Au2Br3Cl (Pm)

This crystal was modelled from Ag2Br3Cl (Pm) by replacing Ag by Au.

Method
Structure relaxed by rVV10 in our DFT code. Relaxed separately: the hybrid HSE06+D3(BJ) (our DFT code) and r2SCAN+D3(BJ) (our DFT code).

Computing times, on virtual CPUs of a shared AMD EPYC server
Method | k-points | One run
rVV10 (our DFT code) | 7×11×7 | 1.7 min on 1 CPU
r2SCAN+D3(BJ) (our DFT code) | 7×11×7 | 87 s on 1 CPU
HSE06+D3(BJ) (our DFT code) | 6×9×6 | 84 s on 6 CPUs
One run is the wall time to compute the 6-atom cell from scratch, at fixed geometry with those k-points, plus any analysis of its bands, orbitals and charges, which differs between methods.

The formation energy's elemental references include the Br2 molecule. HSE06+D3(BJ) (our DFT code): In tests on layered crystals, this functional made a layer's own lattice about 1% too small, and put the layers about 3% too close. HSE06+D3(BJ) tends to make a metal's bands too wide and its moments too large, so a GGA is often nearer to measurement. The density of states is a broadened average over interpolated bands, and can be 20% or more from the value at the Fermi level itself. The geometry comes from the rVV10 functional, which tends to make lattice constants too large, by up to about 3%.

Properties
Property | Method and value
Formation energy (eV/atom) | rVV10 gives −0.346, HSE06+D3(BJ) gives −0.171, r2SCAN+D3(BJ) gives −0.302
Volume per atom (Å³) | rVV10 gives 28.44, HSE06+D3(BJ) gives 27.07, r2SCAN+D3(BJ) gives 28.01
Bulk modulus (GPa) | rVV10 gives 22, r2SCAN+D3(BJ) gives 19
Density of states at E_F (states/eV per atom) | rVV10 gives 0.72, HSE06+D3(BJ) gives 0.56, r2SCAN+D3(BJ) gives 0.74
Shear modulus (GPa) | rVV10 gives 6, r2SCAN+D3(BJ) gives 5

It has no band gap in rVV10, and the states at the Fermi level are mainly Br p and Au d. It has none in HSE06+D3(BJ) either. BEEF-vdW in the program VASP disagrees on the volume per atom, giving 33.66 Å³. Local-orbital LDA in the program SIESTA has no result, as its relaxation didn't settle in 14 steps.

Stability
At 0 K, rVV10 finds no imaginary vibration at the zone centre.

Structure
The crystal is monoclinic (Pm). Its primitive cell in POSCAR format:
Au2Br3Cl
1.0
6.8074 0 0.1639
0 3.7917 0
-3.0384 0 6.537
Cl Br Au
1 3 2
Direct
0.7571 0.5 0.0123
0.7676 0 0.4806
0.2586 0 0.5206
0.2544 0.5 0.9862
0.9959 0 0.0008
0.5128 0.5 0.4998